Relaxed structures: MnFe2Al3

In MnFe2Al3, every Fe atom was replaced by Co, Cu, Mo or Os. Each began in the structure of MnFe2Al3, and the atoms and the lattice relaxed within its symmetry.

MnFe2Al3 (Cmmm), spin-polarized, relaxed in HISS:
{"group": "Cmmm", "cell": {"a": 3.783, "b": 11.657, "c": 3.859}, "sites": [["Al", "2c", 0, 0.5, 0.5], ["Al", "4j", 0, 0.1675, 0.5], ["Fe", "4i", 0, 0.328, 0], ["Mn", "2a", 0, 0, 0]]}

MnFe2Al3 (Cmmm), spin-polarized, relaxed in HSE06:
{"group": "Cmmm", "cell": {"a": 3.831, "b": 11.559, "c": 3.759}, "sites": [["Al", "2c", 0, 0.5, 0.5], ["Al", "4j", 0, 0.1668, 0.5], ["Fe", "4i", 0, 0.3294, 0], ["Mn", "2a", 0, 0, 0]]}

MnCo2Al3 (Cmmm), spin-polarized, not the ground state, relaxed in PBEsol:
{"group": "Cmmm", "cell": {"a": 4.052, "b": 12.151, "c": 2.809}, "sites": [["Al", "2c", 0, 0.5, 0.5], ["Al", "4j", 0, 0.1687, 0.5], ["Co", "4i", 0, 0.3327, 0], ["Mn", "2a", 0, 0, 0]]}

MnCo2Al3 (Cmmm), spin-polarized, not the ground state, relaxed in HISS:
{"group": "Cmmm", "cell": {"a": 4.205, "b": 12.641, "c": 2.904}, "sites": [["Al", "2c", 0, 0.5, 0.5], ["Al", "4j", 0, 0.1776, 0.5], ["Co", "4i", 0, 0.3382, 0], ["Mn", "2a", 0, 0, 0]]}

MnCo2Al3 (Cmmm), spin-polarized, not the ground state, relaxed in HSE06:
{"group": "Cmmm", "cell": {"a": 4.197, "b": 12.591, "c": 2.872}, "sites": [["Al", "2c", 0, 0.5, 0.5], ["Al", "4j", 0, 0.1777, 0.5], ["Co", "4i", 0, 0.3386, 0], ["Mn", "2a", 0, 0, 0]]}

MnCu2Al3 (Cmmm), spin-polarized, relaxed in PBEsol:
{"group": "Cmmm", "cell": {"a": 3.988, "b": 12.192, "c": 3.11}, "sites": [["Al", "2c", 0, 0.5, 0.5], ["Al", "4j", 0, 0.1626, 0.5], ["Cu", "4i", 0, 0.3339, 0], ["Mn", "2a", 0, 0, 0]]}

MnCu2Al3 (Cmmm), spin-polarized, relaxed in HISS (doubtful: it relaxed to a cell whose proportions differ from the given one's by over 8%):
{"group": "Cmmm", "cell": {"a": 3.914, "b": 11.727, "c": 3.685}, "sites": [["Al", "2c", 0, 0.5, 0.5], ["Al", "4j", 0, 0.1692, 0.5], ["Cu", "4i", 0, 0.3285, 0], ["Mn", "2a", 0, 0, 0]]}

MnCu2Al3 (Cmmm), spin-polarized, relaxed in HSE06 (doubtful: it relaxed to a cell whose proportions differ from the given one's by over 8%):
{"group": "Cmmm", "cell": {"a": 3.922, "b": 11.777, "c": 3.633}, "sites": [["Al", "2c", 0, 0.5, 0.5], ["Al", "4j", 0, 0.1685, 0.5], ["Cu", "4i", 0, 0.3293, 0], ["Mn", "2a", 0, 0, 0]]}

MnMo2Al3 (Cmmm), spin-polarized, not the ground state, relaxed in PBEsol:
{"group": "Cmmm", "cell": {"a": 3.405, "b": 12.255, "c": 4.089}, "sites": [["Al", "2c", 0, 0.5, 0.5], ["Al", "4j", 0, 0.1658, 0.5], ["Mn", "2a", 0, 0, 0], ["Mo", "4i", 0, 0.3367, 0]]}

MnMo2Al3 (Cmmm), spin-polarized, not the ground state, relaxed in HSE06:
{"group": "Cmmm", "cell": {"a": 3.632, "b": 12.303, "c": 4.051}, "sites": [["Al", "2c", 0, 0.5, 0.5], ["Al", "4j", 0, 0.1686, 0.5], ["Mn", "2a", 0, 0, 0], ["Mo", "4i", 0, 0.3319, 0]]}

MnOs2Al3 (Cmmm), spin-polarized, relaxed in PBEsol:
{"group": "Cmmm", "cell": {"a": 4.147, "b": 12.634, "c": 3.063}, "sites": [["Al", "2c", 0, 0.5, 0.5], ["Al", "4j", 0, 0.1732, 0.5], ["Mn", "2a", 0, 0, 0], ["Os", "4i", 0, 0.3405, 0]]}

MnOs2Al3 (Cmmm), spin-polarized, relaxed in HISS:
{"group": "Cmmm", "cell": {"a": 4.177, "b": 12.771, "c": 3.076}, "sites": [["Al", "2c", 0, 0.5, 0.5], ["Al", "4j", 0, 0.179, 0.5], ["Mn", "2a", 0, 0, 0], ["Os", "4i", 0, 0.3411, 0]]}

MnOs2Al3 (Cmmm), spin-polarized, relaxed in HSE06:
{"group": "Cmmm", "cell": {"a": 4.182, "b": 12.795, "c": 3.082}, "sites": [["Al", "2c", 0, 0.5, 0.5], ["Al", "4j", 0, 0.1783, 0.5], ["Mn", "2a", 0, 0, 0], ["Os", "4i", 0, 0.3414, 0]]}

MnOs2Al3 (Cmmm), held on the lattice of MnFe2Al3, spin-polarized, relaxed in r2SCAN:
{"group": "Cmmm", "cell": {"a": 3.776, "b": 11.419, "c": 3.655}, "sites": [["Al", "2c", 0, 0.5, 0.5], ["Al", "4j", 0, 0.17, 0.5], ["Mn", "2a", 0, 0, 0], ["Os", "4i", 0, 0.3412, 0]]}

MnOs2Al3 (Cmmm), held on the lattice of MnFe2Al3, spin-polarized, relaxed in PBEsol:
{"group": "Cmmm", "cell": {"a": 3.76, "b": 11.289, "c": 3.503}, "sites": [["Al", "2c", 0, 0.5, 0.5], ["Al", "4j", 0, 0.1679, 0.5], ["Mn", "2a", 0, 0, 0], ["Os", "4i", 0, 0.3398, 0]]}

MnOs2Al3 (Cmmm), held on the lattice of MnFe2Al3, spin-polarized, relaxed in HISS:
{"group": "Cmmm", "cell": {"a": 3.789, "b": 11.635, "c": 3.859}, "sites": [["Al", "2c", 0, 0.5, 0.5], ["Al", "4j", 0, 0.1709, 0.5], ["Mn", "2a", 0, 0, 0], ["Os", "4i", 0, 0.3367, 0]]}

MnOs2Al3 (Cmmm), held on the lattice of MnFe2Al3, spin-polarized, relaxed in HSE06:
{"group": "Cmmm", "cell": {"a": 3.823, "b": 11.533, "c": 3.786}, "sites": [["Al", "2c", 0, 0.5, 0.5], ["Al", "4j", 0, 0.1715, 0.5], ["Mn", "2a", 0, 0, 0], ["Os", "4i", 0, 0.3388, 0]]}
